Relaxed structures: LuYTa2O8

The amount of N in LuYTa2O8 was varied, by putting it in place of one O atom (site 1 of 4) in cells of 24 and 12 atoms. In each cell the atoms and the lattice relaxed.

LuYTa2O8 (C2), relaxed in r2SCAN:
{"group": "C2", "cell": {"a": 6.953, "b": 10.898, "c": 5.042, "beta": 130.83}, "sites": [["Lu", "2a", 0, 0.3684, 0], ["O", "4c", 0.156, 0.2113, 0.4067], ["O", "4c", 0.1623, 0.7903, 0.9145], ["O", "4c", 0.244, 0.9678, 0.4662], ["O", "4c", 0.2446, 0.0308, 0.9631], ["Ta", "2a", 0, 0.8975, 0], ["Ta", "2b", 0, 0.1024, 0.5], ["Y", "2b", 0, 0.6313, 0.5]]}

N substituting for O (site 1 of 4) in LuYTa2O8 (C2), 6.25% N, spin-polarized, relaxed in r2SCAN:
24
Lattice="0.2327 -5.4554 3.8218 0.2264 5.4724 3.8464 -6.9497 0.0041 0.009" pbc="T T T"
O -6.776 -0.347 1.799
Y -5.159 1.47 1.904
Ta -1.654 1.1 1.964
N -3.391 -0.35 2.089
O -6.468 -3.147 2.258
O -3.03 2.326 2.273
O -1.821 -2.264 3.452
O -5.347 3.192 3.505
O -4.928 -5.102 3.682
O -1.368 0.369 3.735
Lu -6.701 -1.432 3.828
Lu -3.285 4.023 3.84
Ta 0.203 4.379 3.847
Ta -3.229 -1.143 3.91
O -4.998 0.327 3.949
O -1.548 -5.119 3.976
O -4.659 -2.301 4.183
O -1.197 3.195 4.165
O -0.039 -3.141 5.35
O -3.484 2.302 5.377
O -3.061 -0.326 5.669
Ta -4.87 1.117 5.749
Y -1.384 1.453 5.762
O 0.307 -0.333 5.861

N substituting for O (site 1 of 4) in LuYTa2O8 (C2), 6.25% N, spin-polarized, relaxed in PBEsol:
24
Lattice="0.2384 -5.4239 3.81 0.2206 5.443 3.8383 -6.9063 0.0115 0.0065" pbc="T T T"
O -6.746 -0.329 1.804
Y -5.114 1.471 1.892
Ta -1.648 1.085 1.967
N -3.38 -0.308 2.078
O -6.424 -3.114 2.25
O -3.006 2.342 2.274
O -1.799 -2.265 3.435
O -5.311 3.17 3.493
O -4.903 -5.074 3.681
O -1.376 0.352 3.742
Lu -6.645 -1.427 3.814
Lu -3.261 4.008 3.84
Ta 0.205 4.359 3.842
Ta -3.192 -1.114 3.881
O -4.974 0.327 3.926
O -1.542 -5.104 3.961
O -4.617 -2.288 4.163
O -1.188 3.159 4.156
O -0.029 -3.12 5.322
O -3.458 2.308 5.359
O -3.057 -0.304 5.659
Ta -4.836 1.108 5.732
Y -1.375 1.449 5.747
O 0.307 -0.323 5.84

N substituting for O (site 1 of 4) in LuYTa2O8 (C2), 12.5% N, spin-polarized, relaxed in r2SCAN:
12
Lattice="-3.2391 0.0148 3.8519 3.722 0.0208 3.8638 3.4852 5.4727 0.0309" pbc="T T T"
O 2.043 3.177 0.363
Y 1.804 1.482 1.923
O 3.667 5.14 1.874
O 1.63 3.225 3.483
O -1.384 0.391 3.753
Lu 3.699 4.036 3.866
O 2.016 0.352 3.972
Ta 0.223 4.365 3.951
O 3.457 2.327 5.386
Ta 2.084 1.105 5.826
N 3.866 5.124 5.953
O 0.703 2.325 6.129

N substituting for O (site 1 of 4) in LuYTa2O8 (C2), 12.5% N, spin-polarized, relaxed in PBEsol:
12
Lattice="-3.2146 0.0245 3.8402 3.7002 0.0036 3.8575 3.441 5.4151 0.0299" pbc="T T T"
O 2.036 3.123 0.354
Y 1.805 1.456 1.913
O 3.6 5.099 1.871
O 1.626 3.166 3.477
O -1.402 0.37 3.752
Lu 3.688 3.987 3.863
Ta 0.236 4.337 3.916
O 1.965 0.321 3.967
O 3.439 2.307 5.37
Ta 2.071 1.073 5.816
N 3.791 5.098 5.939
O 0.705 2.322 6.127
